Relaxed structures from a DFT study of Mo on Mg's site in MgAl2O4 (Fd-3m)

They can include metastable forms and reference structures, such as a clean host or a free molecule. Learned potentials proposed many of the starting structures, and made any amorphous part.

A periodic cell (Al52Mg25MoO104, charge -1, atomic moments summing to 4.1 μB), relaxed in r2SCAN:
182
Lattice="12.1271 4.0424 0 4.0424 0 12.1271 0 -12.1271 4.0424" pbc="T T T"
Mg 9.077 1.006 1.007
O 1.91 -2.143 1.909
O 9.977 -2.111 1.898
O 4.181 0.114 1.917
O 12.232 0.106 1.912
Al 2.022 -4.035 2.019
Al 8.075 -2.013 2.017
Al 6.068 -0.001 2.023
Al 12.112 2.011 2.034
O 3.935 -4.152 2.128
O 6.17 -1.909 2.132
O 7.969 -0.11 2.138
O 10.175 2.1 2.148
Mg 7.061 -5.039 3.015
Mg 3.002 -0.974 3.005
Mg 11.099 -1.002 3.027
O 11.852 -5.875 3.766
O 6.171 -8.197 3.933
O 3.935 -5.938 3.934
O 2.132 -4.144 3.931
O 10.17 -4.11 3.904
O 7.966 -1.908 3.934
O 6.174 -0.11 3.939
Al 8.072 -8.087 4.039
Al 2.019 -6.046 4.044
Al 10.043 -6.045 4.002
Al 4.038 -4.03 4.034
Al 12.107 -4.018 4.02
Al 6.054 -2.014 4.039
O 11.997 2.101 3.968
O 9.961 -7.97 4.143
O 8.157 -6.17 4.138
O 5.947 -3.922 4.147
O 4.139 -2.117 4.141
O 12.231 -2.103 4.145
Al 8.079 -0.002 4.052
Al 10.095 2.017 4.052
O 4.192 -10.216 4.166
O 1.91 -7.922 4.155
O 1.914 0.113 4.186
O 9.982 0.104 4.165
O 8.182 1.905 4.17
Mg 5.061 -7.059 5.042
Mo 1.012 -10.922 5.055
Mg 9.088 -3.016 5.059
Mg 5.076 1 5.084
Mg 13.142 1.006 5.061
O 9.951 -6.173 5.935
O 4.151 -3.925 5.948
O 12.241 -3.881 5.949
O 5.948 -2.127 5.949
O 5.984 -10.215 5.965
O 8.172 -7.977 5.951
O 1.919 -6.145 5.96
O 8.187 0.106 5.965
O 9.985 1.904 5.969
Al 4.102 -10.086 6.102
Al 2.042 -8.059 6.085
Al 10.084 -8.093 6.071
Al 8.073 -6.063 6.057
Al 6.062 -4.037 6.06
Al 4.035 -2.019 6.055
Al 12.133 -2.005 6.06
Al 10.102 0 6.071
Al 14.144 4.035 6.073
O 3.979 -8.15 6.202
O 6.17 -5.943 6.172
O 7.968 -4.149 6.162
O 2.129 -1.917 6.18
O 10.219 -1.902 6.17
O 3.931 -0.117 6.176
O 12.018 -0.102 6.18
O 2.295 -9.914 6.341
O 11.927 -8.286 6.259
Mg 11.181 -5.116 7.006
Mg 7.077 -9.087 7.098
Mg 3.041 -5.043 7.084
Mg 7.08 -1.027 7.079
O 4.002 -9.96 8.049
O 2.156 -8.15 8.024
O 10.178 -8.206 8.007
O 7.972 -5.951 7.969
O 6.182 -4.145 7.966
O 3.933 -1.918 7.968
O 12.025 -1.899 7.975
O 10.221 -0.112 7.976
Al 2.056 -10.087 8.149
Al 4.062 -8.062 8.107
Al 12.114 -8.093 8.103
Al 6.07 -6.047 8.091
Al 8.107 -4.051 8.067
Al 10.122 -2.038 8.071
Al 4.044 -0.007 8.076
Al 12.128 0.005 8.087
Al 14.153 2.025 8.092
O 5.974 -7.949 8.215
O 12.249 -6.175 8.238
O 4.167 -6.147 8.21
O 10.027 -3.96 8.162
O 8.217 -2.148 8.176
O 5.955 0.105 8.175
O 14.042 0.12 8.201
O 12.239 1.916 8.198
Mg 9.082 -7.064 9.103
Mg 5.052 -3.039 9.084
Mg 13.128 -3.015 9.109
Mg 9.104 1.017 9.086
O 12.232 -7.982 10.017
O 4.166 -7.944 10.018
O 5.964 -6.152 10.008
O 14.043 -6.173 10.032
O 8.213 -3.947 9.974
O 10.014 -2.149 9.974
O 4.147 0.111 9.963
O 12.24 0.119 9.996
O 14.046 1.928 10.006
Al 8.083 -10.102 10.116
Al 6.072 -8.068 10.118
Al 12.122 -6.068 10.116
Al 4.047 -6.044 10.114
Al 10.115 -4.055 10.084
Al 8.1 -2.032 10.091
Al 6.075 -0.01 10.086
Al 14.151 0.017 10.111
Al 12.131 2.03 10.107
O 6.181 -9.985 10.226
O 7.977 -8.188 10.231
O 10.209 -5.96 10.223
O 12.017 -4.153 10.218
O 3.932 -4.14 10.217
O 6.196 -1.944 10.176
O 14.256 -1.891 10.216
O 8.01 -0.126 10.181
O 10.219 2.128 10.212
Mg 3.031 -9.066 11.117
Mg 11.104 -9.1 11.123
Mg 7.092 -5.039 11.119
Mg 11.108 -1.009 11.098
Mg 15.185 3.068 11.143
O 6.259 -0.203 11.928
O 7.976 -9.995 12.02
O 6.171 -8.187 12.02
O 14.256 -8.201 12.016
O 12 -5.951 12.016
O 3.927 -5.935 12.017
O 10.209 -4.156 12.01
O 8.013 -1.944 11.994
O 14.252 -0.099 12.016
O 12.012 2.13 12.013
Al 6.064 -10.105 12.123
Al 8.074 -8.09 12.147
Al 10.096 -6.064 12.13
Al 4.04 -4.031 12.129
Al 12.114 -4.032 12.119
Al 6.077 -2.033 12.113
Al 14.138 -2.004 12.12
Al 8.101 -0.009 12.117
Al 10.111 2.017 12.126
O 4.145 -10.215 12.204
O 9.984 -7.978 12.248
O 8.188 -6.178 12.248
O 5.957 -3.936 12.234
O 14.02 -3.906 12.217
O 4.153 -2.141 12.238
O 12.222 -2.116 12.227
O 10.012 0.106 12.237
Mg 13.111 -7.089 13.114
Mg 5.059 -7.05 13.128
Mg 9.105 -3.038 13.141
O 5.94 -10.218 13.997
O 9.984 -6.179 14.042
O 12.213 -3.912 14.021
Al 4.006 -10.088 14.086
O 8.17 -7.993 14.063
Al 14.128 -4.023 14.127
O 3.908 -8.15 14.21
Al 10.087 -8.093 14.157
Al 8.074 -6.072 14.159
O 14.188 -5.919 14.185
O 12.003 -8.194 14.254
O 6.172 -5.938 14.257
Mg 7.011 -9.153 15.221

A periodic cell (Al52Mg25MoO104, charge +1, atomic moments summing to 2.7 μB), relaxed in r2SCAN:
182
Lattice="12.1271 4.0424 0 4.0424 0 12.1271 0 -12.1271 4.0424" pbc="T T T"
Mg 9.087 0.993 1.001
O 1.912 -2.167 1.905
O 9.986 -2.134 1.907
O 4.128 0.118 1.904
O 12.239 0.067 1.905
Al 2.032 -4.069 2.022
Al 8.076 -2.026 2.017
Al 6.064 -0.006 2.024
Al 12.121 1.931 2.025
O 3.939 -4.161 2.13
O 6.163 -1.912 2.128
O 7.968 -0.114 2.129
O 10.209 2.106 2.129
Mg 7.068 -5.054 3.032
Mg 3.033 -1.036 3.029
Mg 11.094 -1.014 3.03
O 6.168 -8.202 3.932
O 3.937 -5.953 3.933
O 12.025 -5.842 3.943
O 2.138 -4.15 3.93
O 10.206 -4.135 3.931
O 7.967 -1.91 3.928
O 6.163 -0.107 3.927
O 12.016 2.106 3.936
Al 8.08 -8.09 4.035
Al 2.03 -6.044 4.041
Al 10.07 -6.042 4.045
Al 4.05 -4.044 4.043
Al 12.117 -3.959 4.037
Al 6.062 -2.023 4.043
Al 8.077 -0.001 4.041
Al 10.1 2.005 4.044
O 1.91 0.116 4.129
O 8.192 1.912 4.149
O 4.129 -10.231 4.151
O 10.018 -7.966 4.153
O 1.908 -7.946 4.155
O 8.191 -6.176 4.155
O 5.957 -3.933 4.154
O 4.155 -2.134 4.155
O 12.236 -2.095 4.156
O 9.987 0.106 4.154
Mo 1.008 -11.121 5.049
Mg 5.061 -7.067 5.049
Mg 5.045 1.014 5.045
Mg 9.084 -3.019 5.057
Mg 13.144 0.998 5.062
O 5.952 -10.218 5.945
O 8.193 -7.981 5.947
O 10.018 -6.19 5.95
O 1.908 -6.138 5.957
O 4.156 -3.932 5.956
O 12.234 -3.901 5.955
O 5.956 -2.132 5.954
O 8.187 0.111 5.951
O 9.99 1.914 5.951
Al 4.073 -10.086 6.056
Al 10.073 -8.114 6.057
Al 2.024 -8.004 6.072
Al 8.082 -6.066 6.069
Al 6.067 -4.045 6.064
Al 4.047 -2.024 6.064
Al 12.116 -1.995 6.074
Al 2.027 -0.006 6.066
Al 10.096 0.004 6.069
Al 8.079 2.018 6.062
O 2.117 -9.889 6.159
O 12.028 -8.313 6.161
O 3.936 -8.18 6.171
O 6.179 -5.957 6.172
O 7.983 -4.159 6.174
O 2.133 -1.909 6.17
O 10.208 -1.904 6.176
O 3.931 -0.108 6.169
O 12.007 -0.099 6.182
Mg 7.073 -9.101 7.071
Mg 3.04 -5.039 7.084
Mg 11.114 -5.037 7.075
Mg 7.074 -1.013 7.071
O 3.914 -9.998 7.953
O 2.129 -8.182 7.979
O 10.232 -8.205 7.955
O 7.982 -5.965 7.972
O 6.178 -4.161 7.972
O 3.931 -1.908 7.979
O 12.01 -1.904 7.979
O 10.205 -0.106 7.98
Al 2.016 -10.088 8.115
Al 4.045 -8.078 8.083
Al 12.131 -8.116 8.116
Al 6.067 -6.071 8.082
Al 8.086 -4.048 8.084
Al 10.1 -2.018 8.087
Al 4.035 -0.002 8.08
Al 12.12 0.005 8.091
Al 14.145 2.019 8.086
O 5.952 -7.984 8.189
O 4.154 -6.176 8.19
O 12.239 -6.193 8.17
O 9.994 -3.931 8.195
O 8.19 -2.133 8.196
O 5.947 0.107 8.192
O 14.034 0.112 8.195
O 12.236 1.914 8.198
Mg 9.1 -7.09 9.089
Mg 5.048 -3.049 9.084
Mg 13.127 -3.025 9.098
Mg 9.086 1.007 9.104
O 4.15 -7.985 9.988
O 12.241 -7.985 9.995
O 5.952 -6.186 9.991
O 14.035 -6.178 9.995
O 8.195 -3.945 9.993
O 9.992 -2.135 9.998
O 4.153 0.121 10.017
O 12.234 0.109 9.998
O 14.037 1.907 9.996
Al 6.062 -8.091 10.103
Al 4.038 -6.073 10.098
Al 12.12 -6.07 10.107
Al 10.106 -4.051 10.103
Al 8.086 -2.04 10.101
Al 6.058 -0.027 10.071
Al 14.145 -0.007 10.103
Al 12.127 2.018 10.105
O 6.168 -10 10.212
O 7.974 -8.201 10.214
O 10.218 -5.967 10.208
O 3.93 -4.164 10.209
O 12.017 -4.164 10.207
O 6.172 -1.933 10.207
O 14.254 -1.918 10.212
O 7.956 -0.117 10.231
O 10.213 2.126 10.218
Mg 3.029 -9.093 11.114
Mg 11.114 -9.103 11.119
Mg 7.085 -5.079 11.104
Mg 11.118 -1.018 11.113
Mg 15.159 3.008 11.115
O 7.969 -10.003 12.02
O 6.173 -8.202 12.019
O 14.259 -8.193 12.021
O 3.925 -5.972 12.007
O 12.02 -5.964 12.015
O 10.217 -4.166 12.011
O 7.98 -1.934 12.014
O 6.162 -0.226 12.025
O 14.255 -0.122 12.014
O 12.02 2.13 12.016
Al 6.067 -10.107 12.121
Al 8.087 -8.09 12.126
Al 10.108 -6.074 12.125
Al 4.035 -4.075 12.114
Al 12.124 -4.052 12.123
Al 6.07 -2.111 12.115
Al 14.141 -2.031 12.12
Al 8.117 -0.028 12.127
Al 10.109 2.018 12.118
O 4.153 -10.215 12.235
O 9.997 -7.984 12.237
O 8.2 -6.183 12.237
O 5.955 -3.976 12.231
O 14.033 -3.942 12.237
O 4.153 -2.169 12.234
O 12.23 -2.142 12.233
O 9.997 0.105 12.237
Mg 5.058 -7.068 13.129
Mg 13.141 -7.074 13.144
Mg 9.104 -3.05 13.136
O 8.198 -7.979 14.037
O 10.001 -6.181 14.038
O 12.232 -3.94 14.036
O 5.948 -10.23 14.059
Al 4.043 -10.083 14.114
Al 10.107 -8.089 14.145
Al 8.093 -6.07 14.148
Al 14.14 -4.034 14.144
O 3.928 -8.177 14.253
O 12.021 -8.196 14.262
O 6.181 -5.963 14.261
O 14.272 -5.953 14.275
Mg 7.071 -9.077 15.158

A periodic cell (Al52Mg25MoO104, charge +3, atomic moments summing to 0.9 μB), relaxed in r2SCAN:
182
Lattice="12.1271 4.0424 0 4.0424 0 12.1271 0 -12.1271 4.0424" pbc="T T T"
Mg 9.107 1.004 1.003
O 10.014 -2.159 1.926
O 1.903 -2.135 1.895
O 4.138 0.115 1.901
O 12.244 0.067 1.902
Al 2.037 -4.079 2.027
Al 8.097 -2.035 2.031
Al 6.104 -0.018 2.032
Al 12.13 1.9 2.017
O 3.93 -4.158 2.13
O 6.18 -1.914 2.13
O 8.001 -0.117 2.131
O 10.258 2.161 2.104
Mg 7.049 -5.051 3.029
Mg 3.05 -1.04 3.05
Mg 11.103 -1.015 3.033
O 6.16 -8.207 3.936
O 3.928 -5.955 3.937
O 2.132 -4.14 3.926
O 7.987 -1.912 3.935
O 6.183 -0.105 3.924
O 12.045 2.16 3.892
Al 8.058 -8.091 4.032
Al 2.035 -6.033 4.041
O 12.092 -5.991 4.007
O 10.256 -4.185 3.961
Al 4.054 -4.041 4.047
Al 12.127 -3.928 4.049
Al 6.075 -2.026 4.048
Al 8.1 0.001 4.038
Al 10.115 2.021 4.04
Al 10.006 -6.058 4.054
O 1.9 0.12 4.133
O 10.017 0.128 4.143
O 8.221 1.924 4.132
O 4.135 -10.237 4.161
O 1.901 -7.981 4.169
O 10.019 -7.961 4.163
O 8.168 -6.175 4.161
O 5.956 -3.932 4.157
O 4.163 -2.133 4.155
O 12.242 -2.096 4.164
Mg 5.049 1.005 5.037
Mo 1.012 -11.121 5.051
Mg 5.048 -7.073 5.053
Mg 9.094 -3.033 5.06
Mg 13.141 1.013 5.059
O 5.98 -10.226 5.947
O 8.172 -7.971 5.949
O 10.015 -6.184 5.949
O 8.209 0.124 5.938
O 10.013 1.931 5.936
O 1.906 -6.136 5.957
O 4.153 -3.928 5.955
O 12.243 -3.935 5.951
O 5.959 -2.129 5.953
Al 4.142 -10.108 6.056
O 2.056 -10.038 6.101
O 3.892 -8.232 6.148
O 12.092 -8.16 6.1
Al 10.01 -8.09 6.057
Al 2.018 -7.97 6.068
Al 8.053 -6.052 6.081
Al 6.059 -4.037 6.067
Al 4.05 -2.027 6.062
Al 12.111 -1.982 6.084
Al 10.109 0.013 6.067
Al 14.154 4.03 6.093
O 6.162 -5.955 6.177
O 7.979 -4.155 6.182
O 2.131 -1.905 6.176
O 10.213 -1.906 6.175
O 3.925 -0.108 6.163
O 12.013 -0.093 6.181
Mg 7.091 -1.009 7.044
Mg 7.077 -9.1 7.082
Mg 3.039 -5.026 7.084
Mg 11.088 -5.021 7.106
O 3.884 -10.025 7.925
O 2.103 -8.231 7.938
O 10.263 -8.175 7.927
O 7.974 -5.961 7.977
O 6.169 -4.157 7.981
O 3.936 -1.906 7.978
O 12.01 -1.911 7.979
O 10.208 -0.103 7.98
Al 4.036 -8.089 8.076
Al 6.052 -6.069 8.081
Al 8.071 -4.037 8.098
Al 10.094 -2.006 8.096
Al 4.038 -0.013 8.059
Al 12.124 0.007 8.097
Al 14.146 2.011 8.092
Al 2.01 -10.104 8.184
Al 12.133 -8.093 8.185
O 5.932 -7.993 8.172
O 4.133 -6.194 8.178
O 12.241 -6.187 8.18
O 9.978 -3.915 8.216
O 8.176 -2.114 8.215
O 5.955 0.11 8.165
O 14.036 0.108 8.2
O 12.24 1.912 8.204
Mg 9.104 -7.078 9.092
Mg 5.049 -3.037 9.095
Mg 13.131 -3.033 9.094
Mg 9.089 1.01 9.103
O 4.137 -8.001 9.968
O 12.239 -7.976 10.024
O 5.938 -6.196 9.98
O 14.03 -6.181 10.021
O 8.177 -3.922 10.014
O 9.978 -2.117 10.018
Al 6.061 -0.009 10.004
O 4.167 0.12 10.017
O 12.24 0.104 10.003
O 14.039 1.898 9.999
Al 8.095 -10.1 10.092
Al 6.06 -8.095 10.089
Al 4.032 -6.083 10.095
Al 12.11 -6.055 10.141
Al 10.099 -4.036 10.122
Al 8.082 -2.026 10.111
Al 14.145 -0.015 10.105
Al 12.132 2.013 10.104
O 6.176 -10.001 10.189
O 7.975 -8.197 10.203
O 10.216 -5.955 10.216
O 3.936 -4.167 10.214
O 12.02 -4.156 10.22
O 14.256 -1.929 10.217
O 10.217 2.124 10.224
O 6.149 -1.883 10.253
O 7.93 -0.091 10.264
Mg 3.032 -9.089 11.116
Mg 11.112 -9.104 11.144
Mg 7.075 -5.096 11.097
Mg 11.149 -1.032 11.121
Mg 15.143 3.004 11.099
O 7.975 -10.003 12.01
O 6.168 -8.208 12.008
O 14.267 -8.193 12.034
O 3.932 -5.989 12.011
O 12.018 -5.958 12.034
O 10.216 -4.154 12.024
O 7.937 -1.886 12.043
O 14.267 -0.127 12.023
O 12.032 2.137 12.022
Al 6.081 -10.101 12.087
Al 8.089 -8.085 12.117
Al 10.1 -6.067 12.135
Al 4.034 -4.094 12.109
Al 12.128 -4.053 12.141
Al 6.065 -2.147 12.122
Al 14.153 -2.043 12.13
O 6.101 -0.077 12.091
Al 8.189 -0.014 12.134
Al 10.134 2.021 12.114
O 4.162 -10.222 12.213
O 9.995 -7.977 12.238
O 8.193 -6.181 12.236
O 5.952 -3.982 12.235
O 4.164 -2.14 12.243
O 10.029 0.104 12.242
O 14.05 -3.96 12.261
O 12.252 -2.152 12.254
Mg 5.062 -7.087 13.137
Mg 9.097 -3.038 13.143
Mg 13.141 -7.075 13.152
O 8.196 -7.978 14.03
O 9.993 -6.18 14.042
O 5.95 -10.232 14.055
Al 4.055 -10.103 14.051
Al 10.103 -8.087 14.141
Al 8.093 -6.071 14.145
O 12.255 -3.954 14.06
Al 14.152 -4.05 14.156
O 3.96 -8.23 14.301
O 12.019 -8.195 14.269
O 6.174 -5.971 14.269
O 14.308 -5.979 14.309
Mg 7.094 -9.073 15.143

A periodic cell (Al24Mg11MoO48, charge +4), relaxed in HSE06:
84
Lattice="-8.0847 -4.0424 4.0424 -4.0424 4.0424 8.0847 -4.0424 8.0847 -4.0424" pbc="T T T"
Al -4.031 5.893 -2.023
O -5.89 6.207 -1.947
O -4.102 6.225 -0.173
O -5.896 8.001 -0.163
Al -2.157 2.001 0.007
O -10.104 4.03 0.004
Al -7.938 4.054 -0.003
Al -6.019 6.083 -0.029
O -3.968 1.89 0.126
O -6.116 4.184 0.091
O -7.959 5.962 0.098
Mg -7.084 1.009 1.027
Mo -11.115 5.052 1.009
Mg -7.074 9.097 0.997
O -3.972 0.111 1.908
O -10.217 1.874 1.906
O -2.115 1.884 1.894
O -7.976 4.188 1.878
O -6.112 5.969 1.869
Al -2.159 -0.003 2.012
Al -4.071 2.025 2.028
O -12.118 4.035 2.021
Al -6.02 4.043 2.016
O -10.105 6.076 2.013
Al -7.935 6.069 2.002
O -5.969 2.149 2.128
O -4.134 3.922 2.104
O -8.237 7.928 2.1
O -8.17 -0.173 2.178
Mg -5.07 -0.994 3.016
Mg -9.089 3.055 3.034
Mg -5.021 7.043 3.028
O -4.155 2.133 3.926
O -5.938 3.966 3.91
O -8.251 6.133 3.872
O -10.022 7.928 3.885
O -8.083 -2.025 4.039
O -9.944 -0.173 3.952
Al -8.082 0.152 4.041
Al -6.057 2.07 4.025
Al -4.04 4.03 4.001
Al -8.099 8.029 4.023
O -10.244 4.188 4.147
O -6.192 0.115 4.163
O -7.972 1.969 4.151
Al -12.125 4.055 4.183
O -12.024 5.962 4.164
Al -10.121 6.069 4.19
O -6.177 8.103 4.162
O -7.961 9.957 4.162
Mg -11.095 1.009 5.039
Mg -11.125 9.097 5.048
Mg -7.073 5.047 5.05
O -7.959 0.115 5.93
O -6.183 1.968 5.939
O -7.961 8.103 5.945
O -12.031 4.183 6.005
O -3.909 4.154 5.96
O -10.254 5.969 6.011
Al -6.07 0.154 6.053
Al -8.097 2.07 6.065
Al -10.106 4.043 6.103
Al -12.152 6.083 6.104
Al -6.04 8.019 6.082
O -9.994 2.149 6.153
O -8.212 3.966 6.185
O -5.895 6.119 6.227
O -14.069 6.207 6.232
O -12.286 8 6.227
Mg -9.106 -0.995 7.053
Mg -5.056 3.03 7.067
Mg -9.094 7.042 7.102
O -8.196 2.132 7.968
O -10.019 3.922 7.989
O -12.295 6.225 8.021
O -10.215 0.111 8.15
Al -10.094 2.025 8.052
Al -8.122 4.03 8.083
Al -14.146 5.894 8.092
O -11.997 1.89 8.154
O -6.162 4.154 8.214
Al -10.111 -0.004 9.962
O -10.229 1.883 10.008
Al -12.116 2.001 9.965

A periodic cell (Al24Mg11MoO48, charge +3, net moment 1 μB), relaxed in HSE06:
84
Lattice="-8.0847 -4.0424 4.0424 -4.0424 4.0424 8.0847 -4.0424 8.0847 -4.0424" pbc="T T T"
Al -4.037 5.929 -2.023
O -5.912 6.189 -1.936
O -4.12 6.199 -0.155
O -5.908 7.986 -0.155
Al -2.115 2.011 0.012
O -10.076 3.969 -0.025
Al -7.987 4.041 0.005
Al -6.037 6.069 -0.022
O -3.951 1.898 0.124
O -6.142 4.167 0.1
O -7.973 5.954 0.099
Mg -7.081 1.008 1.024
Mo -11.121 5.048 1.006
Mg -7.072 9.089 0.997
O -3.952 0.112 1.908
O -10.219 1.877 1.908
O -2.111 1.89 1.902
O -7.984 4.175 1.89
O -6.138 5.962 1.88
Al -2.115 -0.009 2.009
Al -4.059 2.026 2.029
Al -6.036 4.042 2.02
O -10.081 6.128 2.044
Al -7.985 6.067 2.001
O -5.963 2.144 2.131
O -4.14 3.927 2.117
O -12.151 3.968 2.051
O -8.228 7.941 2.107
O -8.178 -0.151 2.167
Mg -5.06 -0.992 3.018
Mg -9.091 3.039 3.035
Mg -5.031 7.046 3.028
O -9.96 -0.151 3.948
O -4.153 2.133 3.931
O -5.944 3.956 3.92
O -8.245 6.141 3.882
O -10.019 7.941 3.898
O -8.114 -1.96 4.011
Al -8.083 0.116 4.043
Al -6.058 2.055 4.031
Al -4.044 4.036 4.019
Al -8.099 8.041 4.027
Al -12.122 4.041 4.14
O -10.237 4.175 4.142
Al -10.125 6.067 4.142
O -6.186 0.117 4.159
O -7.972 1.952 4.154
O -12.027 5.954 4.154
O -6.18 8.122 4.159
O -7.968 9.961 4.158
Mg -11.102 1.008 5.046
Mg -7.075 5.054 5.051
Mg -11.129 9.089 5.055
O -7.967 0.116 5.94
O -6.183 1.949 5.944
O -7.967 8.122 5.947
O -12.027 4.167 5.984
O -3.918 4.156 5.97
O -10.247 5.963 5.988
Al -6.071 0.115 6.055
Al -8.095 2.056 6.068
Al -10.106 4.042 6.091
Al -12.149 6.069 6.09
Al -6.048 8.036 6.078
O -9.995 2.144 6.163
O -8.207 3.957 6.182
O -5.907 6.135 6.22
O -14.063 6.189 6.215
O -12.282 7.987 6.219
Mg -9.108 -0.991 7.066
Mg -5.058 3.021 7.067
Mg -9.098 7.046 7.096
O -8.195 2.133 7.974
O -10.009 3.927 7.986
O -12.282 6.199 8.006
Al -10.097 2.026 8.068
Al -8.107 4.036 8.083
Al -14.15 5.929 8.089
O -10.218 0.112 8.174
O -12.003 1.898 8.175
O -6.156 4.156 8.208
Al -10.117 -0.009 10.011
O -10.224 1.89 10.014
Al -12.114 2.012 10.011

A periodic cell (Al24Mg11MoO48, charge +2, net moment 2 μB), relaxed in HSE06:
84
Lattice="-8.0847 -4.0424 4.0424 -4.0424 4.0424 8.0847 -4.0424 8.0847 -4.0424" pbc="T T T"
Al -4.039 5.988 -2.022
O -5.929 6.187 -1.925
O -10.018 3.95 -0.084
O -4.135 6.192 -0.136
O -5.93 7.982 -0.133
Al -2.086 2.017 -0.003
Al -8.016 4.043 -0.004
Al -6.047 6.069 -0.012
O -3.943 1.903 0.113
O -6.152 4.163 0.103
O -7.976 5.954 0.105
Mg -7.077 1.009 1.013
Mo -11.119 5.055 1.003
Mg -7.072 9.093 1.006
O -3.94 0.115 1.903
O -10.217 1.906 1.906
O -2.114 1.901 1.9
O -7.981 4.165 1.897
O -6.151 5.956 1.894
Al -2.083 -0.002 2.016
Al -4.05 2.026 2.022
Al -6.046 4.039 2.02
Al -8.015 6.065 2.015
O -8.188 -0.132 2.146
O -5.957 2.135 2.129
O -4.144 3.928 2.121
O -12.207 3.95 2.105
O -10.019 6.15 2.103
O -8.211 7.955 2.12
Mg -5.046 -0.996 3.013
Mg -9.082 3.03 3.04
Mg -5.04 7.062 3.029
O -9.976 -0.132 3.935
O -4.151 2.13 3.929
O -5.948 3.941 3.924
O -8.215 6.159 3.907
O -10.003 7.955 3.912
O -8.171 -1.932 3.951
Al -8.084 0.067 4.038
Al -6.058 2.034 4.032
Al -4.045 4.036 4.027
Al -8.089 8.065 4.034
Al -12.126 4.043 4.107
O -10.226 4.165 4.142
O -12.017 5.954 4.147
Al -10.108 6.065 4.108
O -6.18 0.099 4.155
O -7.969 1.926 4.154
O -6.175 8.162 4.153
O -7.968 9.991 4.154
Mg -11.109 1.009 5.046
Mg -7.073 5.051 5.049
Mg -11.117 9.093 5.051
O -7.968 0.099 5.942
O -6.18 1.923 5.943
O -7.969 8.162 5.947
O -12.019 4.163 5.97
O -3.923 4.156 5.965
O -10.229 5.957 5.972
Al -6.064 0.066 6.058
Al -8.091 2.035 6.065
Al -10.102 4.039 6.077
Al -12.134 6.069 6.075
Al -6.055 8.063 6.067
O -9.993 2.135 6.165
O -8.198 3.941 6.175
O -14.047 6.187 6.193
O -5.931 6.157 6.191
O -12.255 7.982 6.192
Mg -9.109 -0.996 7.076
Mg -5.064 3.021 7.059
Mg -9.094 7.061 7.083
O -8.193 2.13 7.972
O -10.001 3.928 7.978
O -12.259 6.192 7.988
Al -10.1 2.026 8.072
Al -8.095 4.036 8.078
Al -14.145 5.989 8.083
O -10.22 0.115 8.182
O -12.009 1.903 8.18
O -6.158 4.156 8.199
Al -10.106 -0.002 10.04
O -10.223 1.901 10.008
Al -12.126 2.017 10.036

A periodic cell (Al24Mg11MoO48, charge +1, net moment 3 μB), relaxed in HSE06:
84
Lattice="-8.0847 -4.0424 4.0424 -4.0424 4.0424 8.0847 -4.0424 8.0847 -4.0424" pbc="T T T"
Al -4.049 5.978 -2.02
O -5.961 6.151 -1.912
O -10.009 3.821 -0.102
O -4.156 6.152 -0.112
O -5.94 7.963 -0.133
Al -2.049 2.038 0.008
Al -8.053 4.015 -0.002
Al -6.064 6.049 -0.011
O -3.93 1.913 0.119
O -6.174 4.143 0.11
O -7.992 5.938 0.104
Mg -7.063 1.012 1.013
Mo -11.117 5.043 1.006
Mg -7.069 9.087 0.988
O -3.933 0.115 1.91
O -10.217 1.877 1.906
O -2.108 1.899 1.91
O -7.994 4.162 1.899
O -6.172 5.952 1.896
Al -2.055 -0.024 2.016
Al -4.04 2.029 2.027
Al -6.058 4.044 2.021
Al -8.055 6.078 2.007
O -8.19 -0.104 2.128
O -5.951 2.145 2.131
O -12.225 3.82 2.114
O -4.145 3.935 2.131
O -10.014 6.276 2.108
O -8.19 7.979 2.123
Mg -5.056 -0.993 3.032
Mg -9.103 3.025 3.02
Mg -5.041 7.058 3.021
O -8.172 -1.808 3.95
O -9.994 -0.104 3.932
O -4.146 2.144 3.932
O -5.946 3.952 3.927
O -8.216 6.162 3.906
O -9.999 7.979 3.932
Al -8.085 0.079 4.038
Al -6.056 2.048 4.037
Al -4.039 4.049 4.037
Al -8.09 8.066 4.033
O -6.17 0.145 4.149
Al -12.125 4.014 4.069
O -10.224 4.162 4.128
O -12.019 5.938 4.13
Al -10.115 6.078 4.067
O -7.971 1.948 4.152
O -6.174 8.149 4.151
O -7.973 9.961 4.15
Mg -11.109 1.012 5.059
Mg -7.072 5.065 5.05
Mg -11.134 9.087 5.053
O -12.013 4.143 5.948
O -7.972 8.149 5.948
O -7.973 0.145 5.952
O -6.172 1.947 5.95
O -3.921 4.164 5.97
O -10.227 5.952 5.951
Al -6.059 0.077 6.063
Al -8.085 2.048 6.066
Al -10.102 4.044 6.065
Al -12.134 6.049 6.058
Al -6.056 8.068 6.066
O -9.991 2.145 6.171
O -8.196 3.952 6.176
O -14.035 6.151 6.162
O -5.929 6.163 6.194
O -12.255 7.963 6.183
Mg -9.091 -0.993 7.066
Mg -5.042 3.027 7.08
Mg -9.102 7.057 7.081
O -8.191 2.144 7.976
O -9.992 3.936 7.977
O -12.234 6.152 7.966
Al -10.095 2.029 8.083
Al -8.085 4.048 8.083
Al -14.142 5.978 8.074
O -10.212 0.115 8.189
O -12.004 1.913 8.193
O -6.152 4.164 8.201
O -10.212 1.899 10.014
Al -10.107 -0.023 10.068
Al -12.115 2.038 10.074
